Relaxed structures: GaS

In GaS, one S atom in 14 was replaced by Li, B or C. All runs used one cell of 28 atoms, in which the atoms and the lattice relaxed.

Li substituting for S in GaS (R-3m), 1 in 14, spin-polarized, relaxed in r2SCAN+D3(BJ) (VASP) (doubtful):
{"group": "R3", "cell": {"a": 9.398, "c": 23.175}, "sites": [["Ga", "3a", 0, 0, 0.5251], ["Ga", "3a", 0, 0, 0.6288], ["Ga", "9b", 0.0398, 0.2013, 0.2884], ["Ga", "9b", 0.0494, 0.2321, 0.1826], ["Ga", "9b", 0.1403, 0.7113, 0.5164], ["Ga", "9b", 0.1436, 0.7191, 0.6216], ["Li", "3a", 0, 0, 0.3986], ["S", "3a", 0, 0, 0.803], ["S", "9b", 0.0443, 0.2306, 0.472], ["S", "9b", 0.0539, 0.2458, 0.9987], ["S", "9b", 0.1407, 0.7235, 0.335], ["S", "9b", 0.1436, 0.7175, 0.8001]]}

Li substituting for S in GaS (R-3m), 1 in 14, spin-polarized, relaxed in rev-vdW-DF2 (VASP):
{"group": "R3", "cell": {"a": 9.481, "c": 23.233}, "sites": [["Ga", "3a", 0, 0, 0.5254], ["Ga", "3a", 0, 0, 0.6297], ["Ga", "9b", 0.0399, 0.2018, 0.2889], ["Ga", "9b", 0.0496, 0.2323, 0.1822], ["Ga", "9b", 0.1399, 0.7108, 0.516], ["Ga", "9b", 0.1435, 0.7189, 0.6218], ["Li", "3a", 0, 0, 0.3984], ["S", "3a", 0, 0, 0.802], ["S", "9b", 0.0446, 0.2302, 0.4713], ["S", "9b", 0.0533, 0.2452, 0.9997], ["S", "9b", 0.1402, 0.723, 0.3362], ["S", "9b", 0.1437, 0.7177, 0.7989]]}

B substituting for S in GaS (R-3m), 1 in 14, relaxed in r2SCAN+D3(BJ) (VASP) (doubtful):
{"group": "R3", "cell": {"a": 9.553, "c": 22.598}, "sites": [["B", "3a", 0, 0, 0.8853], ["Ga", "3a", 0, 0, 0.0892], ["Ga", "3a", 0, 0, 0.1967], ["Ga", "9b", 0.0454, 0.2269, 0.8685], ["Ga", "9b", 0.0479, 0.2385, 0.7586], ["Ga", "9b", 0.1409, 0.7127, 0.0892], ["Ga", "9b", 0.1413, 0.7123, 0.1967], ["S", "3a", 0, 0, 0.3769], ["S", "9b", 0.0446, 0.2359, 0.5751], ["S", "9b", 0.0477, 0.2382, 0.0435], ["S", "9b", 0.1433, 0.7126, 0.9086], ["S", "9b", 0.1442, 0.7144, 0.3771]]}

B substituting for S in GaS (R-3m), 1 in 14, relaxed in rev-vdW-DF2 (VASP):
{"group": "R3", "cell": {"a": 9.629, "c": 22.606}, "sites": [["B", "3a", 0, 0, 0.0299], ["Ga", "3a", 0, 0, 0.231], ["Ga", "3a", 0, 0, 0.3393], ["Ga", "9b", 0.0457, 0.2263, 0.0127], ["Ga", "9b", 0.0481, 0.2387, 0.9018], ["Ga", "9b", 0.1405, 0.7128, 0.2312], ["Ga", "9b", 0.1414, 0.7126, 0.3396], ["S", "3a", 0, 0, 0.5185], ["S", "9b", 0.0446, 0.2354, 0.719], ["S", "9b", 0.0474, 0.2383, 0.1848], ["S", "9b", 0.1434, 0.7117, 0.0526], ["S", "9b", 0.1445, 0.7144, 0.5188]]}

C substituting for S in GaS (R-3m), 1 in 14, relaxed in r2SCAN+D3(BJ) (VASP) (doubtful):
{"group": "R3", "cell": {"a": 9.459, "c": 22.871}, "sites": [["C", "3a", 0, 0, 0.0257], ["Ga", "3a", 0, 0, 0.2337], ["Ga", "3a", 0, 0, 0.3395], ["Ga", "9b", 0.0434, 0.22, 0.0093], ["Ga", "9b", 0.048, 0.2389, 0.9009], ["Ga", "9b", 0.1444, 0.7174, 0.3393], ["Ga", "9b", 0.1445, 0.716, 0.2334], ["S", "3a", 0, 0, 0.5195], ["S", "9b", 0.0465, 0.2368, 0.1863], ["S", "9b", 0.0508, 0.2409, 0.7185], ["S", "9b", 0.1429, 0.7145, 0.5212], ["S", "9b", 0.1432, 0.7171, 0.0517]]}

C substituting for S in GaS (R-3m), 1 in 14, relaxed in rev-vdW-DF2 (VASP):
{"group": "R3", "cell": {"a": 9.529, "c": 22.882}, "sites": [["C", "3a", 0, 0, 0.884], ["Ga", "3a", 0, 0, 0.0902], ["Ga", "3a", 0, 0, 0.1967], ["Ga", "9b", 0.0434, 0.2193, 0.8673], ["Ga", "9b", 0.0482, 0.2393, 0.758], ["Ga", "9b", 0.1443, 0.7159, 0.0899], ["Ga", "9b", 0.1446, 0.7177, 0.1966], ["S", "3a", 0, 0, 0.3754], ["S", "9b", 0.0464, 0.2368, 0.0421], ["S", "9b", 0.0509, 0.2407, 0.5767], ["S", "9b", 0.1431, 0.7167, 0.91], ["S", "9b", 0.1432, 0.7145, 0.3772]]}
